Relaxed structures: Ge3C

Films of Ge3C with (10-10) faces were cut to different thicknesses. Each has the bulk's composition, and bare surfaces. The in-plane lattice was held at the bulk's, and all atoms relaxed.

The (10-10) surface of Ge3C (P63mc), 6.2 Å film, relaxed in PBEsol (GPAW):
16
Lattice="3.5937 0 0 0 12.2243 0 0 0 18.1889" pbc="T T F"
Ge 0 8.503 6.416
C 0 10.283 6.961
Ge 1.797 6.994 7.177
Ge 1.797 1.403 7.357
Ge 1.797 4.378 7.644
Ge 1.797 11.024 7.554
C 0 4.163 8.74
Ge 0 2.15 8.868
Ge 1.797 8.262 9.321
C 1.797 10.275 9.449
Ge 0 10.49 10.545
Ge 0 4.911 10.635
Ge 0 7.515 10.832
Ge 0 0.881 11.012
C 1.797 4.171 11.228
Ge 1.797 2.391 11.773

The (10-10) surface of Ge3C (P63mc), 9.3 Å film, relaxed in PBEsol (GPAW):
24
Lattice="3.5937 0 0 0 12.2243 0 0 0 21.3023" pbc="T T F"
Ge 0 8.547 6.648
Ge 1.797 1.25 6.917
C 0 10.285 7.3
Ge 1.797 7.06 7.39
Ge 1.797 4.457 7.56
Ge 1.797 11.061 7.843
Ge 0 2.112 8.502
C 0 4.099 8.678
Ge 1.797 8.351 9.505
C 1.797 10.334 9.767
Ge 0 4.724 10.567
Ge 0 7.179 10.623
Ge 0 1.067 10.68
Ge 0 10.836 10.735
C 1.797 4.222 11.535
Ge 1.797 2.239 11.797
C 0 10.211 12.625
Ge 0 8.224 12.801
Ge 1.797 4.949 13.46
Ge 1.797 10.569 13.742
Ge 1.797 0.948 13.913
C 0 4.173 14.002
Ge 1.797 7.362 14.386
Ge 0 2.435 14.654

The (10-10) surface of Ge3C (P63mc), 12.5 Å film, relaxed in PBEsol (GPAW):
32
Lattice="3.5937 0 0 0 12.2243 0 0 0 24.4157" pbc="T T F"
Ge 0 8.663 6.669
Ge 1.797 1.277 6.79
Ge 1.797 7.085 7.273
C 0 10.378 7.377
Ge 1.797 4.402 7.65
Ge 1.797 11.141 7.931
Ge 0 2.13 8.432
C 0 4.106 8.811
Ge 1.797 8.323 9.421
C 1.797 10.301 9.829
Ge 0 1.029 10.562
Ge 0 7.169 10.577
Ge 0 4.701 10.7
Ge 0 10.807 10.779
Ge 1.797 2.142 11.703
C 1.797 4.143 11.686
Ge 0 8.254 12.713
C 0 10.255 12.73
Ge 1.797 4.695 13.637
Ge 1.797 10.813 13.716
Ge 1.797 1.057 13.839
Ge 1.797 7.141 13.854
C 0 4.189 14.586
Ge 0 2.211 14.994
C 1.797 10.218 15.605
Ge 1.797 8.242 15.983
Ge 0 5.029 16.485
Ge 0 10.514 16.766
C 1.797 4.266 17.039
Ge 0 0.973 17.143
Ge 0 7.389 17.626
Ge 1.797 2.55 17.747

The (10-10) surface of Ge3C (P63mc), 15.6 Å film, relaxed in PBEsol (GPAW):
40
Lattice="3.5937 0 0 0 12.2243 0 0 0 27.529" pbc="T T F"
Ge 0 8.74 6.714
Ge 1.797 1.307 6.779
Ge 1.797 7.127 7.213
C 0 10.453 7.433
Ge 1.797 4.391 7.735
Ge 1.797 11.198 7.998
Ge 0 2.136 8.417
C 0 4.101 8.897
Ge 1.797 8.333 9.382
C 1.797 10.302 9.886
Ge 0 1.03 10.543
Ge 0 7.174 10.509
Ge 0 4.716 10.781
Ge 0 10.806 10.835
Ge 1.797 2.147 11.645
C 1.797 4.148 11.784
Ge 0 8.213 12.656
C 0 10.222 12.808
Ge 1.797 1.021 13.734
Ge 1.797 4.677 13.75
Ge 1.797 7.133 13.795
Ge 1.797 10.789 13.78
C 0 4.11 14.721
Ge 0 2.101 14.873
C 1.797 10.26 15.745
Ge 1.797 8.259 15.884
Ge 0 4.694 16.694
Ge 0 10.829 16.748
Ge 0 1.061 17.02
Ge 0 7.142 16.986
C 1.797 4.19 17.643
Ge 1.797 2.221 18.147
C 0 10.213 18.632
Ge 0 8.248 19.112
Ge 1.797 5.086 19.531
Ge 1.797 10.504 19.794
C 0 4.34 20.096
Ge 1.797 1.014 20.316
Ge 1.797 7.42 20.75
Ge 0 2.628 20.815
